Relaxed structures: Ba2ScTaO6

In Ba2ScTaO6, every Ta atom was replaced by Nb or Bi. Each began in the structure of Ba2ScTaO6, and the atoms and the lattice relaxed within its symmetry.

Ba2ScBiO6 (P4/mmm), held on the lattice of Ba2ScTaO6, relaxed in PBE (VASP):
{"group": "P4/mmm", "cell": {"a": 4.139, "c": 8.423}, "sites": [["Ba", "2h", 0.5, 0.5, 0.2722], ["Bi", "1a", 0, 0, 0], ["O", "2e", 0, 0.5, 0.5], ["O", "2f", 0, 0.5, 0], ["O", "2g", 0, 0, 0.2458], ["Sc", "1b", 0, 0, 0.5]]}
